Computed properties of LiAgAuSn (F-43m)

This crystal was derived from LiMgAuSn (F-43m) by replacing Mg by Sc, then replacing Sc by In, then replacing In by Ag.

We optimised the atoms and lattice with plane-wave r2SCAN in our DFT code, keeping the symmetry. For comparison we relaxed it with PBEsol (our DFT code), the machine-learned potential PET-OMat-S and r2SCAN+D3(BJ) (our DFT code).

Computing times, on virtual CPUs of a shared Intel Xeon (Granite Rapids) server
Method | k-points | One run
r2SCAN (our DFT code) | 10×10×10 | 54 s on 1 CPU
r2SCAN (VASP) | 10×10×10 | not given
PBEsol (our DFT code) | 10×10×10 | 31 s on 1 CPU
r2SCAN+D3(BJ) (our DFT code) | 10×10×10 | 28 s on 1 CPU
PET-OMat-S | n/a | under 1 s on 1 CPU
One run is the wall time to compute the 4-atom cell from scratch, at fixed geometry with those k-points, plus any analysis of its bands, orbitals and charges, which differs between methods.

A machine-learned potential finds that this structure, once disturbed, distorts and gains at least 30 meV per atom. The Fermi velocity is from interpolated bands, which at times puts it 10 to 20% too low. The density of states is a broadened average over interpolated bands, and can be 20% or more from the value at the Fermi level itself.

data_LiAgAuSn
_symmetry_space_group_name_H-M 'F-43m'
_symmetry_Int_Tables_number 216
_cell_length_a 6.603
_cell_length_b 6.603
_cell_length_c 6.603
_cell_angle_alpha 90
_cell_angle_beta 90
_cell_angle_gamma 90
loop_
_atom_site_label
_atom_site_fract_x
_atom_site_fract_y
_atom_site_fract_z
Li1 0.25 0.25 0.25
Ag1 0 0 0.5
Sn1 0 0 0
Au1 0.25 0.25 0.75

Property | r2SCAN | PBEsol | PET-OMat-S | r2SCAN+D3(BJ)
Formation energy (eV/atom) | −0.265 | −0.313 | −0.300 | −0.285
Volume per atom (Å³) | 17.99 | 17.54 | 18.49 | 17.56
Density of states at E_F (states/eV per atom) | 0.22 | 0.23 | n/a | 0.22
Highest phonon at Γ (cm⁻¹) | n/a | 290 | 270 | n/a
Mean Fermi velocity (10⁵ m/s) | 11.9 | 11.5 | n/a | 12.1

It has no band gap in r2SCAN.

At 0 K, PBEsol finds almost no stiffness against one strain.